Relaxed structures: SnGe5S3Te3

In SnGe5S3Te3, one Te atom in 12 (site 3 of 3) was replaced by P, Se or I. All runs used one cell of 48 atoms, in which the atoms and the lattice relaxed.

SnGe5S3Te3 (P1), relaxed in PBEsol:
48
Lattice="-2.5992 -8.2828 6.4078 2.3698 -8.1083 -6.2734 11.2501 2.2108 -0.041" pbc="T T T"
Te 3.463 -6.006 -4.774
S 7.84 -7.945 -4.714
Te 11.304 -5.897 -4.667
Ge 8.722 -6.24 -3.18
Ge 8.665 -10.338 -3.146
Ge 4.511 -4.039 -3.052
Ge 4.453 -8.137 -3.018
Ge 12.126 -7.986 -2.881
Ge 12.184 -3.888 -2.914
S 9.904 -7.893 -1.66
Te 6.274 -5.982 -1.68
S 9.962 -3.795 -1.693
Te 6.332 -1.884 -1.713
S 9.847 -11.991 -1.626
Te 6.217 -10.079 -1.646
S 2.684 -8.085 -1.453
S 2.742 -3.987 -1.487
S 2.627 -12.183 -1.419
Ge 10.892 -6.14 -0.181
Ge 10.949 -2.043 -0.215
Ge 10.835 -10.238 -0.148
Ge 7.236 -3.969 0.049
Ge 7.294 0.128 0.015
Ge 7.122 -12.165 0.116
Ge 7.179 -8.067 0.083
Sn 3.683 -6.149 0.128
Sn 3.741 -2.051 0.094
Sn 3.569 -14.345 0.195
Sn 3.626 -10.247 0.162
Te 1.036 -1.996 1.533
Te 0.922 -10.191 1.601
S 5.355 -8.032 1.626
Te 0.979 -6.093 1.567
S 5.412 -3.934 1.593
Te 8.877 -1.887 1.64
S 5.298 -12.13 1.66
Te 8.762 -10.082 1.707
Te 8.82 -5.984 1.674
Ge 6.18 -10.425 3.195
Ge 6.237 -6.327 3.161
Ge 1.969 -8.224 3.322
Ge 2.026 -4.126 3.289
Ge 9.699 -3.975 3.426
Ge 9.642 -8.073 3.46
S 7.42 -7.98 4.681
Te 3.79 -6.069 4.661
S 0.2 -8.172 4.888
Ge 8.408 -6.228 6.159

SnGe5S3Te3 (P1), relaxed in r2SCAN:
48
Lattice="-2.8573 -8.6896 6.48 2.2704 -8.2104 -6.0972 11.8509 2.5175 0.0051" pbc="T T T"
Te 3.512 -6.041 -4.667
S 8.096 -7.862 -4.505
Te 11.672 -5.763 -4.446
Ge 8.957 -6.226 -2.972
Ge 4.664 -4.103 -3.021
Ge 8.81 -10.451 -2.877
Ge 4.518 -8.328 -2.925
Ge 12.496 -3.684 -2.754
Ge 12.349 -7.909 -2.658
S 10.359 -3.581 -1.559
Te 6.591 -1.789 -1.614
S 10.212 -7.806 -1.464
Te 6.444 -6.014 -1.518
S 10.065 -12.031 -1.368
Te 6.298 -10.239 -1.422
S 3.006 -3.999 -1.395
S 2.859 -8.224 -1.299
S 2.713 -12.449 -1.203
Ge 11.553 2.257 -0.107
Ge 11.406 -1.968 -0.011
Ge 7.579 0.257 0.043
Ge 11.259 -6.193 0.085
Ge 7.432 -3.968 0.139
Sn 3.881 -2.027 0.122
Ge 11.113 -10.418 0.18
Ge 7.285 -8.193 0.235
Sn 3.735 -6.252 0.217
Ge 7.139 -12.418 0.33
Sn 3.588 -10.477 0.313
Sn 3.441 -14.702 0.409
Te 1.095 -2.056 1.525
Te 0.949 -6.281 1.621
Te 0.802 -10.506 1.717
S 5.678 -3.876 1.688
Te 9.255 -1.778 1.747
S 5.532 -8.101 1.784
Te 9.108 -6.003 1.843
S 5.385 -12.326 1.879
Te 8.962 -10.228 1.939
Ge 6.393 -6.466 3.316
Ge 2.101 -4.343 3.268
Ge 6.246 -10.691 3.412
Ge 1.954 -8.568 3.364
Ge 9.932 -3.924 3.535
Ge 9.785 -8.149 3.63
S 7.648 -8.046 4.825
Te 3.881 -6.253 4.77
S 0.296 -8.464 4.99

SnGe5S3Te3 (P1), relaxed in HISS:
48
Lattice="-2.8871 -8.7345 6.468 2.2251 -8.1715 -6.0076 11.8579 2.5699 0.008" pbc="T T T"
Te 3.462 -6.001 -4.6
S 8.074 -7.789 -4.427
Te 11.644 -5.684 -4.356
Ge 4.646 -4.095 -2.986
Ge 4.48 -8.321 -2.87
Ge 8.913 -6.175 -2.901
Ge 8.748 -10.402 -2.786
Ge 12.459 -3.604 -2.697
Ge 12.293 -7.831 -2.582
Te 6.569 -1.757 -1.573
Te 6.403 -5.983 -1.458
S 10.335 -3.512 -1.521
S 10.17 -7.738 -1.406
S 3.015 -3.964 -1.364
S 10.004 -11.965 -1.291
Te 6.238 -10.21 -1.343
S 2.85 -8.191 -1.249
S 2.684 -12.417 -1.134
Ge 11.55 2.289 -0.093
Ge 11.385 -1.938 0.022
Ge 7.576 0.276 0.041
Ge 11.219 -6.164 0.137
Sn 3.865 -2.011 0.132
Sn 3.699 -6.237 0.247
Ge 7.41 -3.951 0.156
Ge 11.054 -10.391 0.252
Ge 7.245 -8.177 0.271
Ge 7.079 -12.404 0.386
Sn 3.534 -10.464 0.362
Sn 3.368 -14.69 0.477
Te 1.072 -2.056 1.522
Te 0.906 -6.282 1.638
S 5.683 -3.844 1.696
Te 0.741 -10.509 1.753
S 5.518 -8.071 1.811
Te 9.254 -1.739 1.767
S 5.352 -12.297 1.926
Te 9.088 -5.966 1.882
Te 8.923 -10.192 1.997
Ge 6.357 -6.457 3.337
Ge 2.089 -4.376 3.252
Ge 1.924 -8.603 3.367
Ge 6.192 -10.683 3.452
Ge 9.903 -3.886 3.54
Ge 9.737 -8.112 3.656
S 7.613 -8.02 4.832
Te 3.847 -6.265 4.78
S 0.294 -8.472 4.989

SnGe5S3Te3 (P1), relaxed in HSE06:
48
Lattice="-2.8266 -8.663 6.4949 2.269 -8.197 -6.1172 11.7456 2.4933 -0.0059" pbc="T T T"
Te 3.462 -6.034 -4.665
S 8.042 -7.859 -4.529
Te 11.589 -5.767 -4.474
Ge 8.911 -6.228 -2.99
Ge 4.619 -4.097 -3.019
Ge 8.771 -10.443 -2.896
Ge 4.48 -8.312 -2.925
Ge 12.446 -3.695 -2.799
Ge 12.306 -7.91 -2.704
S 10.286 -3.599 -1.581
Te 6.523 -1.792 -1.616
S 10.147 -7.814 -1.486
Te 6.384 -6.007 -1.522
S 10.007 -12.029 -1.392
Te 6.244 -10.222 -1.428
S 2.953 -3.987 -1.398
S 2.814 -8.202 -1.304
S 2.674 -12.417 -1.209
Ge 11.456 2.231 -0.129
Ge 11.317 -1.984 -0.035
Ge 7.523 0.248 0.032
Ge 11.177 -6.199 0.06
Ge 7.384 -3.967 0.127
Sn 3.852 -2.035 0.12
Ge 11.038 -10.414 0.154
Ge 7.244 -8.182 0.221
Sn 3.713 -6.25 0.214
Ge 7.105 -12.397 0.315
Sn 3.573 -10.465 0.309
Sn 3.434 -14.68 0.403
Te 1.054 -2.052 1.547
Te 0.914 -6.267 1.641
Te 0.775 -10.482 1.735
S 5.634 -3.877 1.682
Te 9.181 -1.785 1.737
S 5.494 -8.092 1.777
Te 9.041 -6 1.832
S 5.355 -12.307 1.871
Te 8.902 -10.215 1.926
Ge 6.363 -6.461 3.316
Ge 2.072 -4.33 3.287
Ge 6.224 -10.676 3.41
Ge 1.932 -8.545 3.381
Ge 9.898 -3.928 3.507
Ge 9.758 -8.143 3.602
S 7.599 -8.047 4.82
Te 3.836 -6.241 4.784
S 0.266 -8.435 5.002

P substituting for Te (site 3 of 3) in SnGe5S3Te3 (P1), 1 in 12, relaxed in PBEsol:
48
Lattice="-2.3806 -8.0037 6.2356 2.5083 -8.1076 -6.3174 11.2151 1.9201 0.062" pbc="T T T"
Te 3.541 -6.149 -4.784
S 8.047 -8.157 -4.679
P 11.264 -6.17 -4.634
Ge 8.951 -5.991 -3.279
Ge 8.895 -9.922 -3.185
Ge 4.652 -8.109 -3.08
Ge 12.172 -7.93 -3.105
Ge 12.14 -4.39 -3.067
Ge 4.634 -4.05 -3.053
S 10.091 -12.28 -1.662
Te 6.449 -10.213 -1.694
S 10.061 -8.252 -1.688
Te 6.431 -6.157 -1.732
S 10.048 -4.219 -1.655
Te 6.378 -2.071 -1.639
S 2.893 -12.151 -1.524
S 2.88 -8.153 -1.518
S 2.864 -4.084 -1.481
Ge 11.081 -10.053 -0.267
Ge 11.048 -5.972 -0.211
Ge 11.007 -2.024 -0.215
Sn 3.881 -14.096 0.038
Ge 10.804 -14.068 0.007
Ge 7.393 -8.134 0.012
Ge 7.359 -4.098 0.016
Ge 7.458 -12.256 0.055
Sn 3.863 -10.07 0.06
Sn 3.858 -6.044 0.067
Sn 3.782 -2.02 0.101
Ge 7.41 0.068 0.155
S 5.6 -12.249 1.536
Te 1.135 -10.121 1.458
Te 1.118 -6.081 1.491
Te 1.047 -2.045 1.488
Te 9.012 -10.205 1.603
S 5.578 -8.145 1.572
S 5.538 -4.16 1.57
Te 8.988 -6.152 1.657
Te 8.947 -2.116 1.659
Ge 6.442 -9.88 3.087
Ge 6.406 -5.869 3.084
Ge 2.184 -8.059 3.189
Ge 2.14 -3.978 3.215
Ge 9.886 -8.152 3.399
Ge 9.816 -4.098 3.457
S 7.627 -8.233 4.604
Te 3.944 -6.099 4.559
S 0.405 -8.108 4.742

P substituting for Te (site 3 of 3) in SnGe5S3Te3 (P1), 1 in 12, relaxed in HSE06:
48
Lattice="-2.3054 -7.9552 6.1753 2.5788 -8.1958 -6.3755 11.9084 1.8279 0.3579" pbc="T T T"
Te 3.732 -6.237 -4.738
S 8.67 -8.197 -4.512
P 11.95 -6.242 -4.354
Ge 9.462 -6.179 -3.256
Ge 4.918 -8.224 -3.151
Ge 4.826 -4.106 -3.11
Ge 9.443 -9.991 -3.031
Ge 12.794 -8.101 -2.905
Ge 12.833 -4.485 -2.844
Te 6.882 -6.224 -1.603
S 3.325 -12.221 -1.521
Te 6.946 -10.241 -1.535
S 10.672 -8.494 -1.53
S 3.273 -8.257 -1.489
S 3.211 -4.138 -1.414
Te 6.81 -2.113 -1.419
S 10.906 -12.254 -1.336
S 10.794 -4.19 -1.257
Ge 11.74 -10.221 -0.141
Sn 4.22 -14.225 -0.02
Ge 7.972 -12.351 0.048
Ge 11.604 -2.185 -0.026
Sn 4.108 -10.189 0.053
Ge 7.893 -8.164 0.083
Sn 4.165 -6.14 0.068
Ge 11.736 -5.91 0.102
Ge 7.776 -4.22 0.131
Sn 3.946 -2.098 0.149
Ge 11.554 -14.05 0.242
Ge 7.823 -0.035 0.229
Te 1.364 -10.119 1.511
Te 1.325 -6.093 1.516
S 6.22 -12.425 1.572
Te 1.218 -2.03 1.601
Te 9.699 -10.306 1.745
S 6.009 -4.349 1.675
S 6.161 -8.107 1.766
Te 9.644 -6.163 1.919
Te 9.568 -2.158 1.879
Ge 2.447 -8.098 3.11
Ge 6.798 -6.073 3.092
Ge 6.972 -9.903 3.236
Ge 2.379 -3.95 3.174
Ge 10.467 -8.288 3.528
Ge 10.436 -4.119 3.681
S 8.262 -8.427 4.74
Te 4.389 -6.119 4.683
S 0.79 -8.108 4.772

Se substituting for Te (site 3 of 3) in SnGe5S3Te3 (P1), 1 in 12, relaxed in PBEsol:
48
Lattice="-2.3605 -8.0679 6.2921 2.5994 -8.2803 -6.4682 11.0808 1.8681 -0.0339" pbc="T T T"
S 7.982 -8.472 -4.937
Te 3.624 -6.286 -4.923
Se 11.36 -6.392 -4.793
Ge 8.888 -10.161 -3.385
Ge 8.847 -6.075 -3.348
Ge 12.226 -8.284 -3.171
Ge 4.675 -8.245 -3.19
Ge 12.197 -4.406 -3.112
Ge 4.596 -4.178 -3.149
S 10.105 -12.585 -1.879
S 10.062 -8.461 -1.879
Te 6.477 -10.405 -1.846
Te 6.428 -6.289 -1.819
S 10.007 -4.412 -1.829
Te 6.352 -2.178 -1.76
S 2.899 -12.381 -1.692
S 2.879 -8.303 -1.646
S 2.798 -4.263 -1.617
Ge 11.04 -10.221 -0.382
Ge 10.933 -14.354 -0.264
Ge 10.967 -6.152 -0.32
Ge 10.914 -2.059 -0.284
Sn 3.932 -14.31 -0.107
Ge 7.421 -12.4 -0.108
Sn 3.891 -10.243 -0.051
Ge 7.366 -8.303 -0.079
Sn 3.823 -6.158 -0.01
Ge 7.304 -4.193 -0.032
Sn 3.762 -2.067 0.023
Ge 7.242 -0.108 0.018
S 5.566 -12.424 1.409
Te 1.219 -10.262 1.418
S 5.522 -8.356 1.447
Te 8.977 -10.4 1.487
Te 8.906 -6.304 1.542
Te 1.148 -6.171 1.456
S 5.463 -4.24 1.501
Te 1.1 -2.082 1.492
Te 8.857 -2.205 1.585
Ge 6.412 -10.047 2.994
Ge 6.348 -5.939 3.056
Ge 2.153 -8.135 3.198
Ge 2.102 -4.053 3.237
Ge 9.789 -8.3 3.298
Ge 9.719 -4.215 3.365
S 7.578 -8.365 4.523
Te 3.908 -6.185 4.558
S 0.354 -8.196 4.745

Se substituting for Te (site 3 of 3) in SnGe5S3Te3 (P1), 1 in 12, relaxed in r2SCAN:
48
Lattice="-2.2563 -8.1672 6.086 2.8584 -8.6636 -6.477 11.6862 1.6839 0.1122" pbc="T T T"
Te 3.934 -6.622 -4.958
S 8.663 -9.078 -4.909
Se 12.12 -6.877 -4.658
Ge 9.545 -10.671 -3.358
Ge 5.123 -8.528 -3.305
Ge 9.372 -6.441 -3.27
Ge 4.934 -4.378 -3.233
Ge 12.905 -8.827 -3.093
Ge 12.797 -4.867 -3.016
Te 7.047 -10.863 -1.897
S 10.803 -9.013 -1.855
S 3.588 -12.857 -1.793
Te 6.91 -6.625 -1.784
S 10.659 -4.9 -1.768
S 3.462 -8.627 -1.677
Te 6.752 -2.42 -1.698
S 3.273 -4.485 -1.619
Ge 11.837 -14.938 -0.254
Sn 4.466 -14.812 -0.273
Ge 11.848 -10.651 -0.327
Ge 8.017 -12.872 -0.221
Sn 4.341 -10.618 -0.164
Ge 11.679 -6.495 -0.204
Ge 7.892 -8.685 -0.145
Sn 4.159 -6.411 -0.071
Ge 11.544 -2.261 -0.098
Ge 7.747 -4.44 -0.019
Sn 4.021 -2.203 0.009
Ge 7.576 -0.288 0.037
Te 1.556 -10.577 1.224
S 6.247 -12.926 1.315
Te 1.394 -6.365 1.328
Te 9.713 -10.881 1.445
S 6.128 -8.8 1.389
Te 1.263 -2.15 1.428
S 5.989 -4.511 1.526
Te 9.547 -6.657 1.571
Te 9.408 -2.422 1.682
Ge 6.99 -10.425 2.92
Ge 2.542 -8.287 2.975
Ge 6.819 -6.177 3.042
Ge 2.399 -4.105 3.066
Ge 10.387 -8.737 3.246
Ge 10.205 -4.518 3.39
S 8.26 -8.822 4.443
Te 4.311 -6.396 4.487
S 0.874 -8.383 4.601
S 8.059 -4.649 4.582

Se substituting for Te (site 3 of 3) in SnGe5S3Te3 (P1), 1 in 12, relaxed in HISS:
48
Lattice="-2.2151 -8.1355 6.0022 2.8829 -8.7055 -6.4601 11.6753 1.64 0.1342" pbc="T T T"
S 8.707 -9.15 -4.904
Te 3.934 -6.661 -4.944
Se 12.136 -6.938 -4.621
Ge 9.571 -10.714 -3.356
Ge 5.153 -8.537 -3.319
Ge 9.385 -6.492 -3.248
Ge 4.937 -4.395 -3.239
Ge 12.914 -8.896 -3.087
Ge 12.794 -4.935 -2.993
Te 7.072 -10.898 -1.908
S 10.831 -9.081 -1.87
S 3.671 -12.902 -1.829
Te 6.918 -6.657 -1.778
S 10.668 -4.962 -1.764
S 3.521 -8.666 -1.694
Te 6.749 -2.449 -1.677
S 3.312 -4.528 -1.624
Ge 11.881 -14.964 -0.288
Sn 4.529 -14.839 -0.329
Ge 8.064 -12.906 -0.273
Ge 11.881 -10.691 -0.346
Sn 4.377 -10.639 -0.198
Ge 7.916 -8.709 -0.184
Ge 11.697 -6.515 -0.202
Sn 4.173 -6.436 -0.095
Ge 11.545 -2.29 -0.078
Ge 7.759 -4.461 -0.037
Sn 4.03 -2.218 0.01
Ge 7.568 -0.313 0.03
S 6.32 -12.972 1.25
Te 1.576 -10.589 1.17
S 6.182 -8.831 1.346
Te 1.399 -6.37 1.293
Te 9.759 -10.921 1.409
Te 1.258 -2.151 1.411
S 6.029 -4.545 1.495
Te 9.579 -6.691 1.557
Te 9.422 -2.454 1.686
Ge 7.03 -10.435 2.871
Ge 2.586 -8.264 2.905
Ge 6.837 -6.186 3.005
Ge 2.422 -4.076 3.012
Ge 10.412 -8.779 3.193
Ge 10.216 -4.552 3.359
S 8.304 -8.855 4.376
Te 4.324 -6.398 4.438
S 0.953 -8.391 4.532
S 8.081 -4.674 4.535

Se substituting for Te (site 3 of 3) in SnGe5S3Te3 (P1), 1 in 12, relaxed in HSE06:
48
Lattice="-2.2622 -8.1729 6.128 2.834 -8.6582 -6.5173 11.5301 1.7027 0.0653" pbc="T T T"
S 8.547 -9.059 -4.976
Te 3.858 -6.612 -4.971
Se 11.951 -6.85 -4.728
Ge 9.441 -10.648 -3.409
Ge 5.038 -8.52 -3.305
Ge 9.286 -6.429 -3.316
Ge 12.777 -8.803 -3.184
Ge 4.857 -4.366 -3.233
Ge 12.683 -4.839 -3.098
Te 6.926 -10.858 -1.922
S 10.658 -9.002 -1.92
S 3.479 -12.866 -1.808
Te 6.793 -6.619 -1.814
S 10.518 -4.868 -1.824
S 3.359 -8.634 -1.695
Te 6.644 -2.407 -1.726
S 3.181 -4.492 -1.635
Ge 11.688 -10.641 -0.368
Ge 11.661 -14.909 -0.298
Sn 4.401 -14.798 -0.285
Ge 7.91 -12.876 -0.253
Ge 11.524 -6.466 -0.25
Sn 4.278 -10.6 -0.171
Ge 7.782 -8.68 -0.178
Ge 11.399 -2.246 -0.15
Sn 4.103 -6.396 -0.082
Ge 7.648 -4.435 -0.055
Sn 3.973 -2.185 0.004
Ge 7.484 -0.277 0.007
S 6.136 -12.941 1.278
Te 1.481 -10.576 1.253
Te 9.561 -10.868 1.415
S 6.017 -8.792 1.36
Te 1.322 -6.361 1.356
Te 9.403 -6.645 1.538
S 5.886 -4.519 1.486
Te 1.202 -2.143 1.454
Te 9.276 -2.411 1.644
Ge 6.895 -10.404 2.91
Ge 2.464 -8.287 3.012
Ge 6.736 -6.156 3.028
Ge 2.327 -4.099 3.103
Ge 10.279 -8.721 3.197
Ge 10.12 -4.499 3.333
S 8.128 -8.808 4.413
Te 4.202 -6.395 4.497
S 0.783 -8.401 4.624
S 7.949 -4.62 4.554

I substituting for Te (site 3 of 3) in SnGe5S3Te3 (P1), 1 in 12, relaxed in PBEsol:
48
Lattice="-2.4401 -8.0515 6.308 2.4453 -8.0612 -6.3182 11.3648 2.0104 0.1096" pbc="T T T"
Te 3.531 -6.06 -4.756
S 8.023 -8.08 -4.643
I 11.594 -6.062 -4.552
Ge 8.824 -10.055 -3.24
Ge 8.812 -6.025 -3.18
Ge 4.594 -8.055 -3.075
Ge 4.565 -4.047 -3.092
Ge 12.424 -8.216 -2.67
Ge 12.411 -3.899 -2.67
Te 6.423 -2.025 -1.653
Te 6.428 -10.074 -1.64
Te 6.449 -6.043 -1.629
S 10.149 -12.129 -1.547
S 2.786 -12.049 -1.482
S 2.84 -8.063 -1.456
S 10.181 -8.086 -1.524
S 2.786 -4.081 -1.479
S 10.167 -4.025 -1.529
Ge 11.084 -10.088 -0.186
Ge 11.09 -6.036 -0.21
Ge 11.077 -1.968 -0.18
Ge 7.413 -12.055 0.035
Ge 7.388 -0.038 0.033
Sn 3.762 -14.097 0.095
Sn 3.781 -10.058 0.123
Ge 7.432 -8.062 0.077
Sn 3.766 -6.061 0.124
Ge 7.423 -4.019 0.078
Sn 3.767 -2.025 0.105
Te 1.079 -10.075 1.558
Te 1.081 -6.037 1.555
Te 1.094 -2.008 1.56
S 5.625 -12.079 1.693
S 5.625 -8.07 1.68
Te 9.049 -6.046 1.712
S 5.616 -4.017 1.683
Te 9.059 -10.084 1.752
Te 9.051 -2.012 1.755
Ge 6.404 -10.074 3.09
Ge 6.394 -6.03 3.103
Ge 2.124 -8.05 3.237
Ge 2.132 -4.016 3.234
Ge 9.894 -8.041 3.488
Ge 9.888 -4.045 3.493
Te 3.986 -6.039 4.667
S 7.701 -8.021 4.771
S 0.364 -8.053 4.866
Ge 8.759 -6.033 5.966
